V6RuMo (Amm2)

This crystal was built from V6WMo (Amm2) by replacing W by Ru.

Structure relaxed by r2SCAN in our DFT code. Also run on that structure: the hybrid HSE06 (our DFT code). Relaxed separately: PBEsol (our DFT code).

Computing times, on virtual CPUs of a shared AMD EPYC server
Method | k-points | One run
r2SCAN (our DFT code) | 10×8×8 | 2.1 min on 1 CPU
PBEsol (our DFT code) | 10×8×8 | 84 s on 1 CPU
rSCAN (GPAW) | 10×8×8 | not given
HSE06 (our DFT code) | 8×7×7 | 83 s on 6 CPUs
One run is the wall time to compute the 8-atom cell from scratch, at fixed geometry with those k-points, plus any analysis of its bands, orbitals and charges, which differs between methods.

The resistivity is only the part that phonons cause in a perfect, ordered crystal, by the Boltzmann equation with harmonic phonons and no thermal expansion. In tests, half of 74 compounds measured 1.1 to 2 times r2SCAN's value, or 1.2 to 2.1 times PBEsol's, in part from their defects. A quarter measured more, carbides often several times as much, and a few about a third less than was computed. The mean over directions is the inverse of the mean conductivity, and is near a polycrystal's value. HSE06 tends to make a metal's bands too wide and its moments too large, so a GGA is often nearer to measurement. The density of states is a broadened average over interpolated bands, and can be 20% or more from the value at the Fermi level itself.

The crystal is orthorhombic (Amm2). Its primitive cell in fractional coordinates:
a, b, c = 4.265, 5.162, 5.162 Å; α, β, γ = 71.25°, 90°, 90°
V 0 0.0012 0.0012
V 0.5 0.7606 0.7606
V 0 0.0047 0.5074
V 0 0.5074 0.0047
V 0.5 0.7565 0.2539
V 0.5 0.2539 0.7565
Mo 0.5 0.2531 0.2531
Ru 0 0.509 0.509

Property | Method and value
Formation energy (eV/atom) | r2SCAN gives −0.219, PBEsol gives −0.197
Volume per atom (Å³) | r2SCAN gives 13.45, PBEsol gives 13.17
Resistivity from phonons at 300 K (mean over directions), in μΩ cm | r2SCAN gives 20.7, PBEsol gives 15.4
Bulk modulus (GPa) | PBEsol gives 231
Density of states at E_F (states/eV per atom) | r2SCAN gives 1.02, HSE06 gives 0.84, PBEsol gives 1.01
Shear modulus (GPa) | PBEsol gives 65

It has no band gap in r2SCAN, and the states at the Fermi level are mainly V d. It has none in HSE06 either.

At 0 K, r2SCAN finds no imaginary vibration in a supercell of 96 atoms.